Relaxed structures from a DFT study of interstitial B in WS2 (P63/mmc)

They can include metastable forms and reference structures, such as a clean host or a free molecule. Learned potentials proposed many of the starting structures, and made any amorphous part.

A periodic cell (BS36W18, charge -2, net moment 1 μB), relaxed in HSE06:
55
Lattice="9.5115 0 0 4.7557 8.2372 0 0 0 12.4942" pbc="T T T"
S 1.592 0.909 1.468
S 4.753 0.906 1.482
S 7.92 0.906 1.467
S 3.18 3.653 1.479
S 6.335 3.651 1.478
S 9.513 3.663 1.46
S 4.755 6.392 1.48
S 7.929 6.407 1.469
S 11.091 6.407 1.469
W 3.165 1.819 3.024
W 6.336 1.814 3.022
W 9.505 1.821 3.009
W 4.753 4.561 3.031
W 7.92 4.577 3.005
W 11.097 4.574 3.006
W 6.343 7.309 3.012
W 9.505 7.309 3.028
W 12.672 7.309 3.013
S 1.589 0.895 4.548
S 7.92 0.895 4.547
S 9.511 3.693 4.521
S 4.755 0.907 4.58
S 3.162 3.655 4.578
S 6.353 3.651 4.575
S 4.756 6.404 4.572
S 7.921 6.397 4.572
S 11.099 6.398 4.573
S 9.525 2.021 6.641
S 4.756 4.576 7.938
S 9.507 7.319 7.948
S 3.122 1.816 7.959
S 6.386 1.812 7.958
S 7.946 4.555 7.954
S 11.076 4.558 7.953
S 6.332 7.369 7.969
S 12.69 7.372 7.962
B 9.509 1.748 8.327
W 4.758 0.925 9.492
W 9.518 3.648 9.533
W 3.176 3.661 9.483
W 6.346 3.655 9.486
W 4.757 6.414 9.49
W 7.922 6.404 9.495
W 11.108 6.408 9.493
W 1.598 0.922 9.578
W 7.923 0.922 9.577
S 4.757 4.574 11.019
S 7.91 4.576 11.042
S 11.114 4.58 11.043
S 9.511 7.319 11.021
S 9.512 1.835 11.116
S 3.204 1.856 11.061
S 6.305 1.851 11.062
S 6.337 7.282 11.058
S 12.684 7.284 11.06

A periodic cell (BS36W18, charge -3), relaxed in HSE06:
55
Lattice="9.5115 0 0 4.7557 8.2372 0 0 0 12.4942" pbc="T T T"
S 1.592 0.906 1.461
S 4.755 0.902 1.47
S 7.92 0.904 1.462
S 3.17 3.658 1.48
S 6.34 3.656 1.482
S 9.513 3.66 1.46
S 4.754 6.397 1.482
S 7.928 6.398 1.472
S 11.091 6.4 1.473
W 3.168 1.816 3.012
W 6.337 1.81 3.014
W 9.507 1.819 3.011
W 4.75 4.563 3.026
W 7.934 4.571 3.013
W 11.083 4.568 3.015
W 6.347 7.313 3.012
W 9.504 7.309 3.025
W 12.669 7.314 3.015
S 1.603 0.898 4.543
S 7.916 0.902 4.548
S 4.754 0.906 4.577
S 3.162 3.649 4.576
S 6.351 3.645 4.572
S 9.511 3.668 4.552
S 4.754 6.408 4.571
S 7.923 6.396 4.575
S 11.093 6.4 4.578
S 9.528 1.836 6.592
S 4.757 4.583 7.937
S 3.117 1.82 7.959
S 6.392 1.817 7.956
S 7.964 4.544 7.963
S 11.057 4.543 7.963
S 9.506 7.322 7.95
S 6.327 7.38 7.963
S 12.694 7.378 7.956
B 9.509 1.838 8.33
W 4.76 0.932 9.491
W 3.178 3.669 9.484
W 6.347 3.664 9.486
W 4.757 6.421 9.488
W 7.916 6.408 9.495
W 11.111 6.411 9.491
W 1.582 0.928 9.574
W 7.94 0.928 9.568
W 9.512 3.665 9.574
S 4.756 4.581 11.02
S 9.511 7.323 11.017
S 9.51 1.837 11.127
S 3.203 1.858 11.055
S 6.311 1.852 11.056
S 7.888 4.593 11.054
S 11.136 4.593 11.053
S 6.335 7.293 11.055
S 12.683 7.293 11.056

A periodic cell (BS36W18, charge -1, net moment 2 μB), relaxed in HSE06:
55
Lattice="9.5115 0 0 4.7557 8.2372 0 0 0 12.4942" pbc="T T T"
S 1.591 0.906 1.468
S 4.756 0.901 1.475
S 7.921 0.904 1.472
S 3.179 3.658 1.478
S 6.333 3.656 1.478
S 9.512 3.659 1.467
S 4.753 6.392 1.479
S 7.93 6.402 1.472
S 11.091 6.403 1.475
W 3.173 1.821 3.014
W 6.33 1.819 3.017
W 9.507 1.819 3.011
W 4.752 4.565 3.033
W 7.918 4.572 3.011
W 11.097 4.57 3.013
W 6.34 7.303 3.013
W 9.505 7.309 3.03
W 12.674 7.304 3.017
S 1.608 0.892 4.532
S 7.908 0.896 4.542
S 9.51 3.684 4.531
S 4.755 0.91 4.575
S 3.167 3.652 4.576
S 6.346 3.651 4.576
S 4.757 6.403 4.576
S 7.922 6.396 4.573
S 11.098 6.397 4.575
S 9.549 1.858 6.652
S 4.755 4.581 7.936
S 9.509 7.325 7.943
S 3.137 1.823 7.958
S 6.373 1.822 7.96
S 7.948 4.56 7.959
S 11.07 4.559 7.958
S 6.334 7.357 7.96
S 12.687 7.361 7.96
B 9.499 1.819 8.324
W 4.759 0.925 9.492
W 3.173 3.668 9.484
W 6.346 3.667 9.487
W 4.759 6.418 9.488
W 7.926 6.413 9.494
W 11.102 6.414 9.492
W 1.591 0.919 9.558
W 7.927 0.921 9.562
W 9.513 3.673 9.555
S 4.755 4.58 11.022
S 9.511 7.326 11.027
S 6.315 1.849 11.056
S 9.511 1.836 11.109
S 3.192 1.85 11.053
S 7.901 4.59 11.053
S 11.12 4.59 11.051
S 6.338 7.298 11.055
S 12.681 7.297 11.056

A periodic cell (BS36W18, charge +3), relaxed in DD-RSH-CAM:
55
Lattice="9.5115 0 0 4.7557 8.2372 0 0 0 12.4942" pbc="T T T"
B 12.712 7.344 0.602
S 1.636 0.949 1.442
S 7.951 0.947 1.364
S 4.766 0.952 1.44
S 3.202 3.658 1.44
S 4.788 6.419 1.37
S 11.13 6.429 1.378
S 6.364 3.68 1.452
S 9.547 3.679 1.463
S 7.955 6.435 1.466
W 3.197 1.848 3.006
W 6.347 1.831 2.992
W 9.558 1.828 2.989
W 4.755 4.584 2.994
W 7.95 4.592 3.002
W 11.154 4.587 2.992
W 12.711 7.343 3.034
W 6.359 7.367 2.989
W 9.549 7.37 2.991
S 7.956 0.939 4.545
S 6.358 3.674 4.547
S 9.554 3.674 4.541
S 4.786 6.426 4.546
S 7.956 6.443 4.541
S 11.129 6.428 4.547
S 1.607 0.933 4.566
S 4.791 0.934 4.569
S 3.2 3.686 4.571
S 3.199 1.843 7.904
S 6.383 1.837 7.918
S 9.521 1.833 7.917
S 4.786 4.604 7.919
S 7.951 4.586 7.902
S 11.124 4.606 7.92
S 6.351 7.322 7.918
S 9.555 7.324 7.92
S 12.709 7.333 7.989
W 1.612 0.929 9.453
W 4.791 0.929 9.458
W 7.954 0.952 9.505
W 3.202 3.68 9.458
W 6.373 3.677 9.46
W 9.541 3.676 9.459
W 4.802 6.408 9.507
W 7.956 6.42 9.459
W 11.112 6.412 9.508
S 3.197 1.841 10.995
S 6.346 1.86 11.022
S 9.56 1.859 11.014
S 4.787 4.559 11.022
S 7.954 4.587 11.007
S 11.118 4.56 11.016
S 6.393 7.343 11.013
S 9.512 7.342 11.015
S 12.714 7.339 11.103

A periodic cell (BS36W18, charge +2, net moment 1 μB), relaxed in DD-RSH-CAM:
55
Lattice="9.5115 0 0 4.7557 8.2372 0 0 0 12.4942" pbc="T T T"
B 3.174 1.835 0.918
S 1.591 0.919 1.47
S 4.754 0.913 1.466
S 3.168 3.666 1.464
S 6.362 3.673 1.529
S 9.494 3.673 1.526
S 4.765 6.405 1.55
S 7.927 6.388 1.526
S 11.088 6.404 1.541
S 7.927 0.926 1.551
W 6.33 1.855 3.088
W 9.516 1.857 3.091
W 4.773 4.553 3.088
W 7.924 4.574 3.094
W 11.07 4.553 3.092
W 6.368 7.31 3.092
W 9.478 7.309 3.093
W 12.675 7.317 3.085
W 3.172 1.834 3.188
S 7.927 0.924 4.635
S 4.764 6.402 4.636
S 11.084 6.4 4.639
S 1.57 0.907 4.668
S 4.776 0.904 4.669
S 3.171 3.687 4.668
S 6.339 3.66 4.656
S 9.513 3.661 4.661
S 7.927 6.407 4.663
S 3.169 1.828 7.849
S 6.338 1.826 7.839
S 9.513 1.827 7.84
S 4.752 4.574 7.839
S 7.925 4.575 7.836
S 11.098 4.575 7.839
S 6.339 7.322 7.839
S 9.512 7.322 7.839
S 12.68 7.319 7.837
W 1.584 0.915 9.395
W 4.766 0.913 9.395
W 7.931 0.917 9.389
W 3.174 3.672 9.394
W 6.345 3.664 9.387
W 9.516 3.664 9.388
W 4.759 6.41 9.389
W 7.93 6.41 9.388
W 11.101 6.41 9.39
S 3.171 1.83 10.93
S 6.347 1.831 10.94
S 9.503 1.831 10.94
S 4.761 4.579 10.94
S 7.926 4.574 10.935
S 11.089 4.579 10.942
S 6.339 7.312 10.94
S 9.511 7.312 10.942
S 12.681 7.32 10.94

A periodic cell (BS36W18, charge +1), relaxed in DD-RSH-CAM:
55
Lattice="9.5115 0 0 4.7557 8.2372 0 0 0 12.4942" pbc="T T T"
S 1.574 0.923 1.527
S 4.745 0.921 1.526
S 7.918 0.92 1.525
S 3.167 3.668 1.526
S 6.331 3.668 1.523
S 9.505 3.669 1.525
S 4.749 6.409 1.526
S 7.917 6.415 1.526
S 11.088 6.414 1.519
W 3.155 1.833 3.076
W 6.323 1.833 3.07
W 9.497 1.832 3.074
W 4.744 4.577 3.078
W 7.909 4.581 3.071
W 11.09 4.582 3.069
W 6.326 7.324 3.076
W 9.498 7.322 3.075
W 12.668 7.315 3.07
S 1.576 0.922 4.627
S 4.746 0.921 4.623
S 7.907 0.907 4.606
S 3.163 3.667 4.626
S 6.334 3.667 4.625
S 9.51 3.685 4.604
S 4.748 6.411 4.627
S 7.917 6.415 4.624
S 11.089 6.412 4.623
S 8.851 2.229 7.162
S 6.176 1.86 7.826
S 4.705 4.595 7.823
S 11.085 4.584 7.792
S 7.809 4.7 7.82
S 9.464 7.344 7.85
S 12.659 7.326 7.794
S 3.141 1.813 7.894
S 6.335 7.342 7.88
B 9.993 1.535 8.123
W 7.892 0.978 9.268
W 9.446 3.671 9.267
W 11.077 6.418 9.349
W 4.735 0.927 9.432
W 3.145 3.678 9.384
W 6.29 3.691 9.375
W 4.731 6.423 9.38
W 7.904 6.423 9.427
W 1.681 0.851 9.556
S 6.368 1.848 10.915
S 9.45 1.861 10.882
S 7.92 4.544 10.912
S 4.714 4.596 10.935
S 11.018 4.565 10.871
S 12.648 7.384 10.869
S 3.221 1.905 11.025
S 6.295 7.222 11.026
S 9.527 7.303 10.957

A periodic cell (BS36W18, net moment 1 μB), relaxed in DD-RSH-CAM:
55
Lattice="9.5115 0 0 4.7557 8.2372 0 0 0 12.4942" pbc="T T T"
S 1.586 0.911 1.502
S 4.755 0.907 1.511
S 7.925 0.908 1.503
S 3.188 3.645 1.492
S 6.324 3.643 1.492
S 9.511 3.664 1.468
S 4.756 6.397 1.51
S 7.92 6.423 1.489
S 11.103 6.421 1.49
W 9.505 1.831 3.036
W 7.905 4.583 3.009
W 11.108 4.581 3.01
W 3.164 1.82 3.055
W 6.337 1.818 3.056
W 4.752 4.562 3.054
W 6.334 7.316 3.054
W 9.507 7.309 3.051
W 12.681 7.313 3.054
S 9.509 3.724 4.497
S 1.578 0.917 4.601
S 4.756 0.905 4.606
S 7.932 0.914 4.601
S 3.163 3.659 4.597
S 6.352 3.658 4.596
S 4.757 6.397 4.607
S 7.921 6.396 4.594
S 11.101 6.393 4.595
S 9.521 2.518 6.955
S 3.138 1.792 7.941
S 6.366 1.792 7.941
S 4.754 4.574 7.91
S 7.861 4.621 7.887
S 11.154 4.617 7.894
S 6.324 7.337 7.938
S 9.511 7.325 7.916
S 12.699 7.34 7.945
B 9.519 1.498 8.272
W 9.514 3.622 9.346
W 3.178 3.646 9.448
W 6.341 3.646 9.448
W 4.756 0.911 9.483
W 4.763 6.393 9.488
W 7.929 6.406 9.468
W 11.102 6.408 9.467
W 1.609 0.857 9.561
W 7.912 0.866 9.561
S 3.193 1.845 11.046
S 6.313 1.844 11.046
S 9.513 1.847 11.033
S 4.757 4.547 11.006
S 7.96 4.533 10.957
S 11.06 4.532 10.957
S 9.51 7.303 11.018
S 6.349 7.253 11.065
S 12.675 7.26 11.062

A periodic cell (BS36W18, charge -1), relaxed in DD-RSH-CAM:
55
Lattice="9.5115 0 0 4.7557 8.2372 0 0 0 12.4942" pbc="T T T"
S 1.587 0.913 1.5
S 4.754 0.909 1.51
S 7.925 0.91 1.5
S 3.187 3.647 1.493
S 6.327 3.644 1.493
S 9.512 3.664 1.468
S 4.756 6.396 1.508
S 7.922 6.421 1.487
S 11.1 6.42 1.487
W 9.505 1.831 3.038
W 7.91 4.583 3.011
W 11.105 4.581 3.011
W 6.336 7.316 3.05
W 12.678 7.313 3.049
W 3.162 1.821 3.056
W 6.338 1.818 3.056
W 4.753 4.562 3.054
W 9.506 7.31 3.05
S 9.512 3.72 4.508
S 1.577 0.913 4.599
S 4.755 0.905 4.608
S 7.933 0.91 4.598
S 3.161 3.66 4.598
S 6.355 3.657 4.598
S 4.757 6.399 4.605
S 7.921 6.397 4.593
S 11.1 6.394 4.594
S 9.516 2.481 6.912
S 3.125 1.795 7.94
S 6.377 1.789 7.94
S 4.757 4.573 7.908
S 7.875 4.617 7.888
S 11.147 4.625 7.893
S 6.325 7.347 7.947
S 9.509 7.321 7.926
S 12.696 7.35 7.944
B 9.515 1.501 8.302
W 9.518 3.616 9.339
W 6.345 3.642 9.447
W 3.179 3.651 9.445
W 4.754 0.916 9.482
W 4.759 6.395 9.485
W 7.918 6.4 9.472
W 11.112 6.407 9.472
W 1.615 0.864 9.571
W 7.904 0.872 9.573
S 3.2 1.859 11.046
S 6.302 1.852 11.049
S 9.514 1.851 11.036
S 4.759 4.549 10.998
S 7.962 4.528 10.954
S 11.063 4.532 10.956
S 9.509 7.303 11.012
S 6.344 7.244 11.063
S 12.682 7.254 11.066

A periodic cell (BS36W18, charge -2, net moment 1 μB), relaxed in DD-RSH-CAM:
55
Lattice="9.5115 0 0 4.7557 8.2372 0 0 0 12.4942" pbc="T T T"
S 1.593 0.908 1.468
S 4.752 0.905 1.481
S 7.919 0.905 1.466
S 3.179 3.653 1.478
S 6.335 3.65 1.477
S 9.512 3.664 1.459
S 4.755 6.392 1.48
S 7.929 6.407 1.468
S 11.09 6.407 1.468
W 3.168 1.822 3.024
W 6.337 1.816 3.022
W 9.507 1.823 3.007
W 4.754 4.561 3.032
W 7.92 4.58 3.004
W 11.101 4.577 3.005
W 6.346 7.308 3.013
W 9.507 7.31 3.031
W 12.673 7.308 3.013
S 1.59 0.894 4.544
S 7.919 0.894 4.543
S 9.51 3.695 4.517
S 4.754 0.907 4.584
S 6.353 3.65 4.579
S 3.162 3.655 4.582
S 4.755 6.403 4.575
S 7.921 6.397 4.576
S 11.098 6.398 4.577
S 9.524 2.014 6.64
S 4.757 4.576 7.936
S 9.507 7.319 7.945
S 3.124 1.818 7.957
S 6.384 1.813 7.956
S 7.947 4.555 7.954
S 11.076 4.558 7.953
S 6.332 7.368 7.967
S 12.69 7.37 7.96
B 9.508 1.75 8.325
W 4.756 0.924 9.493
W 9.517 3.648 9.536
W 3.173 3.66 9.484
W 6.345 3.652 9.486
W 4.755 6.413 9.49
W 7.92 6.404 9.496
W 11.106 6.408 9.493
W 1.599 0.922 9.576
W 7.92 0.921 9.575
S 4.757 4.575 11.02
S 7.911 4.577 11.044
S 11.114 4.582 11.046
S 9.511 7.319 11.023
S 6.306 1.85 11.064
S 9.512 1.834 11.115
S 3.204 1.855 11.063
S 6.337 7.284 11.059
S 12.683 7.286 11.061

A periodic cell (BS36W18, charge -3), relaxed in DD-RSH-CAM:
55
Lattice="9.5115 0 0 4.7557 8.2372 0 0 0 12.4942" pbc="T T T"
S 1.593 0.906 1.46
S 4.755 0.902 1.469
S 7.92 0.904 1.461
S 3.17 3.659 1.479
S 6.341 3.656 1.482
S 9.514 3.66 1.46
S 4.755 6.398 1.482
S 7.928 6.399 1.471
S 11.091 6.4 1.472
W 3.168 1.817 3.013
W 6.337 1.81 3.015
W 9.507 1.819 3.011
W 4.75 4.562 3.027
W 7.935 4.572 3.015
W 11.083 4.569 3.017
W 6.347 7.313 3.014
W 9.504 7.309 3.027
W 12.669 7.314 3.017
S 1.603 0.899 4.546
S 4.755 0.906 4.583
S 7.916 0.902 4.552
S 3.162 3.649 4.581
S 6.352 3.645 4.577
S 9.512 3.668 4.556
S 4.754 6.408 4.576
S 7.923 6.397 4.58
S 11.093 6.401 4.583
S 9.528 1.836 6.591
S 4.757 4.582 7.932
S 9.505 7.322 7.946
S 3.116 1.82 7.955
S 6.392 1.816 7.952
S 7.963 4.544 7.959
S 11.057 4.542 7.958
S 6.326 7.379 7.959
S 12.694 7.378 7.951
B 9.509 1.838 8.328
W 4.759 0.932 9.489
W 3.178 3.669 9.481
W 6.346 3.664 9.484
W 4.757 6.421 9.486
W 7.916 6.408 9.494
W 11.111 6.411 9.489
W 1.583 0.927 9.573
W 7.939 0.927 9.567
W 9.511 3.667 9.573
S 4.756 4.58 11.02
S 9.51 7.323 11.017
S 9.509 1.837 11.126
S 3.203 1.858 11.055
S 6.31 1.852 11.056
S 7.887 4.592 11.054
S 11.136 4.593 11.053
S 6.334 7.292 11.056
S 12.683 7.292 11.057

A periodic cell (BS36W18, charge -1, net moment 2 μB), relaxed in DD-RSH-CAM:
55
Lattice="9.5115 0 0 4.7557 8.2372 0 0 0 12.4942" pbc="T T T"
S 1.591 0.905 1.469
S 4.756 0.901 1.475
S 7.92 0.904 1.472
S 3.178 3.658 1.477
S 6.332 3.656 1.478
S 9.511 3.661 1.468
S 4.753 6.392 1.478
S 7.93 6.402 1.473
S 11.091 6.403 1.475
W 3.177 1.823 3.014
W 6.33 1.822 3.017
W 9.509 1.82 3.01
W 4.753 4.566 3.035
W 7.917 4.574 3.012
W 11.1 4.573 3.014
W 6.342 7.301 3.014
W 9.507 7.311 3.032
W 12.677 7.302 3.018
S 1.609 0.891 4.528
S 7.907 0.896 4.538
S 9.509 3.686 4.528
S 4.755 0.91 4.578
S 3.167 3.652 4.58
S 6.345 3.651 4.58
S 4.756 6.402 4.58
S 7.922 6.396 4.577
S 11.098 6.397 4.579
S 9.549 1.857 6.647
S 4.755 4.581 7.934
S 9.509 7.326 7.94
S 3.137 1.823 7.957
S 6.373 1.822 7.958
S 7.949 4.561 7.956
S 11.07 4.56 7.956
S 6.334 7.358 7.958
S 12.688 7.361 7.959
B 9.499 1.817 8.321
W 4.757 0.924 9.492
W 3.17 3.667 9.484
W 6.345 3.666 9.486
W 4.757 6.417 9.487
W 7.925 6.412 9.494
W 11.1 6.413 9.492
W 1.59 0.917 9.559
W 7.925 0.92 9.562
W 9.511 3.672 9.555
S 4.755 4.58 11.022
S 9.512 7.326 11.027
S 6.316 1.849 11.057
S 9.512 1.836 11.109
S 3.192 1.85 11.054
S 7.902 4.59 11.053
S 11.119 4.59 11.052
S 6.339 7.298 11.056
S 12.681 7.298 11.057
